Computed properties of Cd5AuAg2 (Immm)

This crystal was modelled from Au3Ag (Cmmm) by replacing 83.3% of the Au by Cd in an ordered pattern.

Structure relaxed by r2SCAN in our DFT code. Relaxed separately: the hybrid HSE12s (our DFT code), PBEsol (our DFT code) and the machine-learned potential MACE-MPA-0.

Computing times, on virtual CPUs of a shared AMD EPYC server
Method | k-points | One run
r2SCAN (our DFT code) | 10×10×10 | 96 s on 2 CPUs
PBEsol (our DFT code) | 10×10×10 | 2.2 min on 1 CPU
MS-PBEl (VASP) | 10×10×10 | not given
r2SCAN+SOC (our DFT code) | 10×10×10 | 80 s on 6 CPUs
HSE12s (our DFT code) | 8×8×8 | 50 s on 16 CPUs
MACE-MPA-0 | n/a | under 1 s on 1 CPU
One run is the wall time to compute the 8-atom cell from scratch, at fixed geometry with those k-points, plus any analysis of its bands, orbitals and charges, which differs between methods.

HSE12s tends to make a metal's bands too wide and its moments too large, so a GGA is often nearer to measurement. HSE12s is a refit of the screened hybrid HSE06, with more exact exchange of half the range. The density of states is a broadened average over interpolated bands, and can be 20% or more from the value at the Fermi level itself.

{"space_group": "Immm (No. 71)", "abc_angstrom": [6.245, 6.247, 7.882], "angles": [90, 90, 90], "sites": [["Ag", "2a", 0, 0, 0], ["Ag", "2d", 0, 0.5, 0], ["Cd", "2b", 0.5, 0, 0], ["Au", "2c", 0, 0, 0.5], ["Cd", "8k", 0.25, 0.25, 0.25]]}

Property | Method and value
Formation energy (eV/atom) | r2SCAN gives −0.076, PBEsol gives −0.081, MACE-MPA-0 gives −0.079
Volume per atom (Å³) | r2SCAN gives 19.22, HSE12s gives 19.67, PBEsol gives 18.58, MACE-MPA-0 gives 19.92
Bulk modulus (GPa) | PBEsol gives 93, MACE-MPA-0 gives 66
Density of states within 0.4 eV of E_F (states/eV per atom) | r2SCAN gives 0.24, HSE12s gives 0.23, PBEsol gives 0.26
Shear modulus (GPa) | PBEsol gives 25, MACE-MPA-0 gives 17
Debye temperature from elasticity (K) | PBEsol gives 194, MACE-MPA-0 gives 161

It has no band gap in r2SCAN. It has none in HSE12s either.

At 0 K, r2SCAN finds no imaginary vibration at the zone centre.